Relaxed structures: Al2PSb

A uniaxial stress strained Al2PSb along [11-20]. Positive strain is tensile. Indices refer to the conventional cell of the ordered crystal (P3m1). The atoms and the rest of the lattice relaxed, so that the only stress is the imposed one.

Al2PSb (P3m1), -1% uniaxial strain along [11-20], relaxed in PBEsol (VASP):
{"group": "Cm", "cell": {"a": 7.116, "b": 4.054, "c": 6.783, "beta": 90.02}, "sites": [["Al", "2a", 0.0006, 0, 0.9768], ["Al", "2a", 0.1665, 0.5, 0.5267], ["P", "2a", 0.1684, 0.5, 0.8773], ["Sb", "2a", 0.4979, 0.5, 0.3692]]}

Al2PSb (P3m1), -2% uniaxial strain along [11-20], relaxed in PBEsol (VASP):
{"group": "Cm", "cell": {"a": 7.139, "b": 4.013, "c": 6.794, "beta": 90.04}, "sites": [["Al", "2a", 0.0012, 0, 0.9771], ["Al", "2a", 0.1663, 0.5, 0.5271], ["P", "2a", 0.17, 0.5, 0.877], ["Sb", "2a", 0.4959, 0.5, 0.3687]]}

Al2PSb (P3m1), -3% uniaxial strain along [11-20], relaxed in PBEsol (VASP):
{"group": "Cm", "cell": {"a": 7.161, "b": 3.972, "c": 6.804, "beta": 90.07}, "sites": [["Al", "2a", 0.0018, 0, 0.9775], ["Al", "2a", 0.1661, 0.5, 0.5275], ["P", "2a", 0.1717, 0.5, 0.8768], ["Sb", "2a", 0.4937, 0.5, 0.3682]]}

Al2PSb (P3m1), -3% uniaxial strain along [11-20], other dimensions held, relaxed in PBEsol (VASP):
{"group": "Cm", "cell": {"a": 7.093, "b": 3.972, "c": 6.772, "beta": 90.0}, "sites": [["Al", "2a", 0.0015, 0, 0.0228], ["Al", "2a", 0.166, 0.5, 0.4721], ["P", "2a", 0.1709, 0.5, 0.1228], ["Sb", "2a", 0.495, 0.5, 0.6323]]}
